Relaxed structures: BiSbSeTe2

The Sb and Bi atoms of BiSbSeTe2 were arranged in different patterns on the sites that they share. All patterns used one cell of 10 atoms with 4 of these sites, and the atoms and the lattice relaxed.

BiSbSeTe2 (C2/m), C2/m order with 56% unlike pairs, relaxed in PBE+D3(BJ) (GPAW):
{"group": "C2/m", "cell": {"a": 19.797, "b": 4.236, "c": 7.347, "beta": 97.08}, "sites": [["Bi", "4i", 0.16, 0, 0.0528], ["Sb", "4i", 0.1567, 0.5, 0.5538], ["Se", "4i", 0.2489, 0, 0.7438], ["Te", "4i", 0.0681, 0.5, 0.8503], ["Te", "4i", 0.0697, 0, 0.3625]]}

BiSbSeTe2 (C2/m), C2/m order with 67% unlike pairs, relaxed in PBE+D3(BJ) (GPAW):
{"group": "C2/m", "cell": {"a": 19.789, "b": 4.237, "c": 7.353, "beta": 97.04}, "sites": [["Bi", "4i", 0.0918, 0.5, 0.6978], ["Sb", "4i", 0.0914, 0, 0.1956], ["Se", "2b", 0, 0.5, 0], ["Se", "2c", 0, 0, 0.5], ["Te", "4i", 0.1806, 0.5, 0.3848], ["Te", "4i", 0.1814, 0, 0.9022]]}
